La3RuTe (C2/m)

The starting structure is a calculated one from the Alexandria database (agm005791463).

How was it computed?
The geometry is from r2SCAN (our DFT code, 500 eV cutoff) under symmetry constraints. Single-point runs followed with the hybrid HSE06 (our DFT code). Values from PBEsol (our DFT code) and the machine-learned potential PET-OMat-S follow a separate relaxation.

Computing times, on virtual CPUs of a shared AMD EPYC server
Method | k-points | One run
r2SCAN (our DFT code) | 8×8×3 | 98 s on 2 CPUs
r2SCAN (VASP) | 8×8×3 | not given
PBEsol (our DFT code) | 8×8×3 | 97 s on 1 CPU
HSE06 (our DFT code) | 8×8×3 | 91 s on 12 CPUs
PET-OMat-S | n/a | under 1 s on 1 CPU
One run is the wall time to compute the 10-atom cell from scratch, at fixed geometry with those k-points, plus any analysis of its bands, orbitals and charges, which differs between methods.

HSE06 tends to make a metal's bands too wide and its moments too large, so a GGA is often nearer to measurement. The density of states is a broadened average over interpolated bands, and can be 20% or more from the value at the Fermi level itself.

Where are the atoms?
data_La3RuTe
_symmetry_space_group_name_H-M 'C2/m'
_symmetry_Int_Tables_number 12
_cell_length_a 12.449
_cell_length_b 4.439
_cell_length_c 11.479
_cell_angle_alpha 90
_cell_angle_beta 106.1
_cell_angle_gamma 90
loop_
_atom_site_label
_atom_site_fract_x
_atom_site_fract_y
_atom_site_fract_z
Ru1 0.2729 0 0.6208
Te1 0.0939 0 0.8885
La1 0.0981 0 0.3922
La2 0.3629 0 0.3272
La3 0.6324 0 0.1287

What does the calculation predict?
Property | r2SCAN | HSE06 | PBEsol | PET-OMat-S
Formation energy (eV/atom) | −0.862 | n/a | −0.723 | −0.726
Volume per atom (Å³) | 30.48 | n/a | 28.59 | 30.56
Bulk modulus (GPa) | n/a | n/a | 51 | 41
Density of states at E_F (states/eV per atom) | 0.60 | 0.52 | 0.62 | n/a
Shear modulus (GPa) | n/a | n/a | 23 | 18
Debye temperature from elasticity (K) | n/a | n/a | 192 | 169
Highest phonon at Γ (cm⁻¹) | n/a | n/a | 155 | 142

It has no band gap in r2SCAN. It has none in HSE06 either.

What is known of its stability?
At 0 K, PBEsol finds no imaginary vibration at the zone centre.